Relaxed structures: ZnCdIn4O8

In ZnCdIn4O8, one In atom in 8 was replaced by Ga or Sn. All runs used one cell of 28 atoms, in which the atoms and the lattice relaxed.

ZnCdIn4O8 (I-4m2), relaxed in r2SCAN (VASP):
{"group": "I-4m2", "cell": {"a": 6.429, "c": 9.09}, "sites": [["Cd", "2b", 0, 0, 0.5], ["In", "8i", 0, 0.2494, 0.8752], ["O", "8i", 0, 0.2371, 0.1185], ["O", "8i", 0, 0.276, 0.638], ["Zn", "2c", 0, 0.5, 0.25]]}

ZnCdIn4O8 (I-4m2), relaxed in PBEsol (VASP):
{"group": "I-4m2", "cell": {"a": 6.419, "c": 9.077}, "sites": [["Cd", "2b", 0, 0, 0.5], ["In", "8i", 0, 0.2493, 0.8753], ["O", "8i", 0, 0.2376, 0.1188], ["O", "8i", 0, 0.2754, 0.6377], ["Zn", "2c", 0, 0.5, 0.25]]}

Ga substituting for In in ZnCdIn4O8 (I-4m2), 1 in 8, relaxed in r2SCAN (VASP):
28
Lattice="4.5278 0 4.5278 4.4951 0.0325 -4.4951 0.0325 9.009 -0.0325" pbc="T T T"
O 3.422 1.096 -3.422
In 3.401 7.906 -3.401
O 5.601 7.982 -3.429
In 5.607 1.188 -3.335
O 3.293 5.767 -3.293
O 5.734 3.337 -3.134
Zn 2.27 2.293 -2.27
O 1.272 5.722 -1.272
O 3.3 7.775 -1.25
O 5.714 1.416 -1.186
O 7.661 3.337 -1.207
In 3.436 5.611 -1.156
O 1.056 1.122 -1.056
In 7.863 1.188 -1.079
O 3.565 3.424 -1.085
Ga 5.659 3.403 -1.132
O 5.627 5.458 -1.1
In 1.145 7.892 -1.145
O 7.957 7.982 -1.074
Cd 4.523 0.048 0.005
Cd 0.025 4.453 -0.025
O 5.613 3.424 0.963
O 3.479 5.577 1.049
In 3.405 3.391 1.123
In 5.684 5.611 1.092
O 5.778 7.775 1.228
O 3.256 1.255 1.272
Zn 2.291 6.708 2.236

Ga substituting for In in ZnCdIn4O8 (I-4m2), 1 in 8, relaxed in PBEsol (VASP):
28
Lattice="4.52 0 4.52 4.4908 0.0295 -4.4908 0.0295 8.9988 -0.0295" pbc="T T T"
O 3.417 1.094 -3.417
In 3.396 7.896 -3.396
O 5.595 7.968 -3.423
In 5.601 1.183 -3.336
O 3.289 5.756 -3.289
O 5.724 3.331 -3.134
Zn 2.267 2.294 -2.267
O 1.266 5.712 -1.266
O 5.705 1.407 -1.185
O 7.654 3.331 -1.204
In 3.429 5.603 -1.151
O 3.296 7.767 -1.244
O 1.059 1.12 -1.059
In 7.856 1.183 -1.081
O 3.557 3.416 -1.086
Ga 5.649 3.396 -1.129
O 5.62 5.452 -1.1
In 1.142 7.882 -1.142
O 7.943 7.968 -1.075
Cd 4.517 0.047 0.003
Cd 0.022 4.448 -0.022
O 5.606 3.416 0.963
In 3.399 3.388 1.121
O 3.468 5.573 1.052
In 5.671 5.603 1.091
O 5.764 7.767 1.224
O 3.255 1.249 1.265
Zn 2.283 6.706 2.237

Sn substituting for In in ZnCdIn4O8 (I-4m2), 1 in 8, relaxed in r2SCAN (VASP):
28
Lattice="4.5568 0 4.5568 4.56 -0.002 -4.56 -0.002 9.1236 0.002" pbc="T T T"
Cd 4.544 4.572 -4.544
O 3.492 1.075 -3.492
In 3.423 7.98 -3.423
O 3.288 5.821 -3.288
O 5.795 3.32 -3.225
Zn 2.302 2.241 -2.302
O 1.255 5.806 -1.255
O 3.304 7.867 -1.256
O 5.797 1.337 -1.24
O 7.782 3.32 -1.239
O 1.084 1.099 -1.084
Sn 5.694 3.421 -1.137
O 3.56 3.462 -1.095
O 5.653 5.551 -1.096
In 3.413 5.711 -1.132
In 1.136 7.985 -1.136
Cd 4.546 0.012 0.011
O 5.652 3.462 0.997
In 1.137 1.125 1.128
In 3.419 3.433 1.138
O 3.48 5.631 1.076
In 5.689 5.711 1.144
O 1.084 8.041 1.088
O 3.287 1.284 1.27
O 5.813 7.867 1.253
Zn 2.293 6.843 2.264
In 3.429 1.125 3.42
O 3.469 8.041 3.473

Sn substituting for In in ZnCdIn4O8 (I-4m2), 1 in 8, relaxed in PBEsol (VASP):
28
Lattice="4.549 0 4.549 4.5542 -0.0048 -4.5542 -0.0048 9.1106 0.0048" pbc="T T T"
Cd 4.535 4.566 -4.535
O 3.485 1.073 -3.485
In 3.417 7.968 -3.417
O 3.284 5.808 -3.284
O 5.784 3.314 -3.23
Zn 2.298 2.232 -2.298
O 5.787 1.325 -1.238
O 7.779 3.314 -1.235
O 1.248 5.794 -1.248
O 3.299 7.857 -1.25
O 1.084 1.098 -1.084
Sn 5.684 3.415 -1.135
O 3.544 3.453 -1.096
O 5.645 5.551 -1.096
In 3.407 5.701 -1.128
In 1.131 7.973 -1.131
Cd 4.537 0.01 0.012
O 5.645 3.453 1.005
In 1.134 1.122 1.125
In 3.413 3.427 1.136
O 3.471 5.624 1.078
In 5.677 5.701 1.142
O 1.082 8.028 1.09
O 5.799 7.857 1.25
O 3.284 1.278 1.265
Zn 2.292 6.837 2.257
In 3.424 1.122 3.415
O 3.459 8.028 3.467
